Computed properties of Cu8Al (I4/mmm)

The starting structure is a calculated one from the Alexandria database (agm002249748).

How was it computed?
The geometry is from r2SCAN (our DFT code, 500 eV cutoff) under symmetry constraints. Values from PBEsol (our DFT code) and the machine-learned potential PET-OMat-S follow a separate relaxation.

Computing times, on virtual CPUs of a shared AMD EPYC server
Method | k-points | One run
r2SCAN (our DFT code) | 9×9×9 | 96 s on 1 CPU
r2SCAN (GPAW) | 9×9×9 | not given
PBEsol (our DFT code) | 9×9×9 | 57 s on 1 CPU
r2SCAN-L (VASP) | 9×9×9 | not given
TM (VASP) | 9×9×9 | not given
r2SCAN+D3(BJ)-ATM (our DFT code) | 9×9×9 | 50 s on 1 CPU
HSE06 (our DFT code) | 9×9×9 | 63 s on 16 CPUs
PET-OMat-S | n/a | under 1 s on 1 CPU
One run is the wall time to compute the 9-atom cell from scratch, at fixed geometry with those k-points, plus any analysis of its bands, orbitals and charges, which differs between methods.

The density of states is a broadened average over interpolated bands, and can be 20% or more from the value at the Fermi level itself.

Where are the atoms?
The crystal is tetragonal (I4/mmm). Its primitive cell in fractional coordinates:
a, b, c = 5.687, 5.687, 5.687 Å; α, β, γ = 95.85°, 95.85°, 142.75°
Al 0 0 0
Cu 0.3323 0.3323 0.6645
Cu 0.6677 0.6677 0.3355
Cu 0.3323 0.6677 0
Cu 0.6677 0.3323 0
Cu 0 0.3345 0.3345
Cu 0 0.6655 0.6655
Cu 0.3345 0 0.3345
Cu 0.6655 0 0.6655

What does the calculation predict?
Property | r2SCAN | PBEsol | PET-OMat-S
Formation energy (eV/atom) | −0.085 | −0.088 | −0.085
Volume per atom (Å³) | 11.72 | 11.61 | 12.06
Bulk modulus (GPa) | n/a | 161 | 137
Density of states at E_F (states/eV per atom) | 0.31 | 0.33 | n/a
Shear modulus (GPa) | n/a | 56 | 49
Debye temperature from elasticity (K) | n/a | 380 | 358
Highest phonon at Γ (cm⁻¹) | n/a | 304 | 284

It has no band gap in r2SCAN. It has none in HSE06 either.

What is known of its stability?
At 0 K, PBEsol finds no imaginary vibration at the zone centre.